Tetragonal CdCrF4 from first principles

The starting structure is that of CaPdF4 (I4/mcm), with Ca replaced by Cd and Pd replaced by Cr.

Method
We optimised the atoms and lattice with plane-wave PBE in VASP, keeping the symmetry. We then ran local-orbital LDA+U (SIESTA; U = 3.5 eV on Cr 3d) on the result. For comparison we relaxed it with the machine-learned potential PET-OMat-S.

Computing times, on virtual CPUs of a shared server
Method | k-points | One run
PBE (VASP) | 7×7×7 | not given
LDA+U (SIESTA) | 7×7×7 | 2.3 min on 4 CPUs
PET-OMat-S | n/a | under 1 s on 1 CPU
One run is the wall time to compute the 12-atom cell from scratch, at fixed geometry with those k-points, plus any analysis of its bands, orbitals and charges, which differs between methods.

Bulk CdCrF4 was computed with parallel spins. At its relaxed geometry under PBE, one antiparallel start ends within 15 meV per magnetic atom, so the true order is left open.

Structure
Tetragonal, I4/mcm (No. 140), with a = 5.485 Å, c = 10.668 Å
F 16l (0.184, 0.316, 0.1294)
Cr 4d (0, 1/2, 0)
Cd 4a (0, 0, 1/4)

Cr has 4 F at 1.98 Å; Cd has 8 F at 2.38 Å.

Properties
Band gap (eV): PBE gives 0.10, LDA+U gives 1.13
Formation energy (eV/atom): PBE gives −2.210
Spin moment per atom (μB): PBE gives 0.67, LDA+U gives 0.67
Volume per atom (Å³): PBE gives 13.37, PET-OMat-S gives 13.41
Bulk modulus (GPa): PET-OMat-S gives 84
Harmonic-mean electron mass (m_e): LDA+U gives 0.494

The PBE gap is so narrow that the bands may be crossed or inverted.

Stability
At 0 K, PET-OMat-S finds no imaginary vibration at the zone centre.